Relaxed structures: Li3TaO4

One point defect at a time was put into Li3TaO4: O vacancy (next to 5 Li and 1 Ta); Ta vacancy. The perfect cell has 48 atoms. Its lattice was held, and the atoms relaxed.

Li3TaO4 (C2/m), relaxed in r2SCAN:
{"group": "C2/m", "cell": {"a": 9.821, "b": 3.041, "c": 5.113, "beta": 102.51}, "sites": [["Li", "2a", 0, 0, 0], ["Li", "4i", 0.2486, 0, 0.7925], ["O", "4i", 0.1119, 0, 0.3908], ["O", "4i", 0.12, 0.5, 0.8549], ["Ta", "2d", 0, 0.5, 0.5]]}

A neutral O vacancy (next to 5 Li and 1 Ta) in Li3TaO4 (C2/m), 48-atom cell, spin-polarized, relaxed in r2SCAN:
47
Lattice="3.8293 4.561 4.9717 3.8293 -4.561 4.9717 5.9918 4.561 -5.0234" pbc="T T T"
O 6.742 4.561 -3.155
Ta 5.428 3.11 -2.533
Li 7.632 4.561 -1.172
Li 7.587 1.478 -1.102
O 6.259 3.06 -0.776
Li 5.128 1.673 -0.074
Li 9.678 2.983 0.017
Li 4.928 4.561 -0.043
Li 9.678 6.139 0.017
O 8.47 1.534 0.67
O 3.563 2.996 0.706
O 8.494 4.561 0.669
O 8.47 7.588 0.67
Li 7.061 0 1.041
Li 7.149 3.103 0.988
Li 7.149 6.019 0.988
Li 2.002 1.785 1.144
O 5.534 -1.415 1.848
O 5.534 1.415 1.848
O 5.65 4.561 1.843
O 10.508 3.062 1.887
O 10.508 6.06 1.887
Ta 9.257 1.451 2.438
Ta 4.358 3.083 2.459
Ta 9.276 4.561 2.455
Ta 4.525 0 2.772
O 3.156 -1.418 2.982
O 7.951 0 3.047
O 3.156 1.418 2.982
O 8.026 3.07 3.047
O 8.026 6.052 3.047
Li 6.513 4.561 3.584
Li 6.68 -1.684 3.904
Li 6.68 1.684 3.904
Li 11.416 3.083 3.869
O 5.21 -3.042 4.208
O 10.089 1.501 4.196
O 5.21 3.042 4.208
O 10.034 4.561 4.249
O 5.245 0 4.41
Li 8.957 2.888 4.898
Li 3.849 4.561 4.962
O 7.392 1.565 5.678
Li 6.042 0 6.134
Li 5.831 2.776 6.116
Ta 8.187 1.478 7.43
O 6.898 0 8.033

A neutral O vacancy (next to 5 Li and 1 Ta) in Li3TaO4 (C2/m), 48-atom cell, spin-polarized, relaxed in PBEsol (doubtful):
47
Lattice="3.8258 4.5497 4.9709 3.8258 -4.5497 4.9709 5.9802 4.5497 -5.0179" pbc="T T T"
O 6.681 4.55 -3.124
Ta 5.416 3.049 -2.528
Li 7.608 4.55 -1.182
Li 7.585 1.475 -1.108
O 6.25 3.045 -0.77
Li 5.112 1.671 -0.061
Li 0.003 0 0.001
Li 9.671 2.976 0.012
Li 4.925 4.55 -0.047
Li 9.671 6.123 0.012
O 8.459 1.537 0.669
O 3.567 2.987 0.703
O 8.483 4.55 0.674
O 8.459 7.562 0.669
Li 7.125 3.093 0.999
Li 7.125 6.006 0.999
Li 7.066 0 1.052
Li 2.013 1.779 1.147
O 5.649 4.55 1.846
O 5.544 -1.416 1.851
O 5.544 1.416 1.851
O 10.514 3.037 1.883
O 10.514 6.063 1.883
Ta 9.241 1.5 2.443
Ta 4.354 3.073 2.462
Ta 9.26 4.55 2.459
Ta 4.524 0 2.77
O 3.142 -1.413 2.97
O 7.983 0 3.023
O 3.142 1.413 2.97
O 7.99 3.038 3.056
O 7.99 6.061 3.056
Li 6.507 4.55 3.58
Li 6.659 -1.673 3.903
Li 6.659 1.673 3.903
Li 11.411 3.075 3.863
O 5.198 -3.034 4.217
O 10.076 1.505 4.201
O 5.198 3.034 4.217
O 10.01 4.55 4.253
O 5.247 0 4.413
Li 8.938 2.878 4.91
O 7.393 1.563 5.673
Li 5.839 2.771 6.117
Li 6.03 0 6.151
Ta 8.18 1.476 7.433
O 6.885 0 8.033

A neutral O vacancy (next to 5 Li and 1 Ta) in Li3TaO4 (C2/m), 48-atom cell, spin-polarized, relaxed in r2SCAN+D3(BJ)-ATM:
47
Lattice="3.813 4.5467 4.9621 3.813 -4.5467 4.9621 5.9391 4.5467 -4.9928" pbc="T T T"
O 6.704 4.547 -3.137
Ta 5.385 3.101 -2.514
Li 7.534 1.476 -1.084
Li 7.58 4.547 -1.147
O 6.215 3.051 -0.758
Li 5.085 1.669 -0.063
Li 9.618 2.971 0.035
Li 4.893 4.547 -0.033
Li 9.618 6.122 0.035
O 8.412 1.527 0.682
O 3.541 2.986 0.708
O 8.436 4.547 0.681
O 8.412 7.566 0.682
Li 7.014 0 1.048
Li 7.096 3.09 1.003
Li 7.096 6.003 1.003
Li 1.994 1.768 1.144
O 5.51 -1.414 1.849
O 5.51 1.414 1.849
O 5.626 4.547 1.845
O 10.447 3.052 1.899
O 10.447 6.041 1.899
Ta 9.198 1.445 2.449
Ta 4.332 3.075 2.46
Ta 9.215 4.547 2.466
Ta 4.499 0 2.769
O 3.13 -1.415 2.981
O 3.13 1.415 2.981
O 7.889 0 3.059
O 7.966 3.058 3.057
O 7.966 6.035 3.057
Li 6.476 4.547 3.594
Li 6.638 -1.671 3.903
Li 6.638 1.671 3.903
Li 11.347 3.071 3.878
O 5.181 -3.032 4.209
O 10.028 1.495 4.204
O 5.181 3.032 4.209
O 9.967 4.547 4.26
O 5.218 0 4.405
Li 8.898 2.878 4.899
Li 3.828 4.547 4.954
O 7.354 1.56 5.67
Li 6.006 0 6.128
Li 5.807 2.778 6.106
Ta 8.145 1.472 7.422
O 6.855 0 8.024

A neutral Ta vacancy in Li3TaO4 (C2/m), 48-atom cell, spin-polarized, relaxed in r2SCAN:
{"group": "C2/m", "cell": {"a": 12.551, "b": 9.122, "c": 9.821, "beta": 127.3}, "sites": [["Li", "4i", 0.1181, 0.5, 0.3756], ["Li", "4i", 0.1238, 0, 0.8438], ["Li", "4i", 0.2472, 0.5, 0.7495], ["Li", "8j", 0.137, 0.1639, 0.3894], ["Li", "8j", 0.1466, 0.3367, 0.8908], ["Li", "8j", 0.247, 0.1617, 0.7489], ["O", "4i", 0.054, 0, 0.1664], ["O", "4i", 0.0564, 0.5, 0.6664], ["O", "4i", 0.1792, 0.5, 0.0614], ["O", "4i", 0.1923, 0, 0.5556], ["O", "8j", 0.0544, 0.3345, 0.1663], ["O", "8j", 0.0625, 0.1848, 0.6831], ["O", "8j", 0.1773, 0.1686, 0.0596], ["O", "8j", 0.179, 0.3365, 0.5536], ["Ta", "2b", 0, 0.5, 0], ["Ta", "4g", 0, 0.1665, 0], ["Ta", "4h", 0, 0.3191, 0.5]]}

A neutral Ta vacancy in Li3TaO4 (C2/m), 48-atom cell, spin-polarized, relaxed in PBEsol:
{"group": "C2/m", "cell": {"a": 12.545, "b": 9.099, "c": 9.806, "beta": 127.31}, "sites": [["Li", "4i", 0.1169, 0.5, 0.3732], ["Li", "4i", 0.1232, 0, 0.8413], ["Li", "4i", 0.247, 0.5, 0.7484], ["Li", "8j", 0.1362, 0.1642, 0.3887], ["Li", "8j", 0.1453, 0.3348, 0.8885], ["Li", "8j", 0.2477, 0.1621, 0.7484], ["O", "4i", 0.0538, 0, 0.1669], ["O", "4i", 0.0552, 0.5, 0.6653], ["O", "4i", 0.1801, 0.5, 0.0639], ["O", "4i", 0.2002, 0, 0.5547], ["O", "8j", 0.053, 0.3342, 0.166], ["O", "8j", 0.0639, 0.1855, 0.6849], ["O", "8j", 0.1779, 0.168, 0.061], ["O", "8j", 0.1799, 0.3342, 0.5549], ["Ta", "2b", 0, 0.5, 0], ["Ta", "4g", 0, 0.1663, 0], ["Ta", "4h", 0, 0.318, 0.5]]}

A neutral Ta vacancy in Li3TaO4 (C2/m), 48-atom cell, spin-polarized, relaxed in r2SCAN+D3(BJ)-ATM:
{"group": "C2/m", "cell": {"a": 12.516, "b": 9.093, "c": 9.752, "beta": 127.36}, "sites": [["Li", "4i", 0.1189, 0.5, 0.3767], ["Li", "4i", 0.1239, 0, 0.8444], ["Li", "4i", 0.2472, 0.5, 0.7494], ["Li", "8j", 0.137, 0.1636, 0.3893], ["Li", "8j", 0.1466, 0.3373, 0.891], ["Li", "8j", 0.2464, 0.1614, 0.7484], ["O", "4i", 0.0547, 0, 0.1679], ["O", "4i", 0.0567, 0.5, 0.6679], ["O", "4i", 0.1793, 0.5, 0.061], ["O", "4i", 0.1913, 0, 0.5568], ["O", "8j", 0.0552, 0.3345, 0.1679], ["O", "8j", 0.0622, 0.1835, 0.6836], ["O", "8j", 0.1775, 0.1686, 0.0593], ["O", "8j", 0.1794, 0.3365, 0.5543], ["Ta", "2b", 0, 0.5, 0], ["Ta", "4g", 0, 0.1666, 0], ["Ta", "4h", 0, 0.319, 0.5]]}
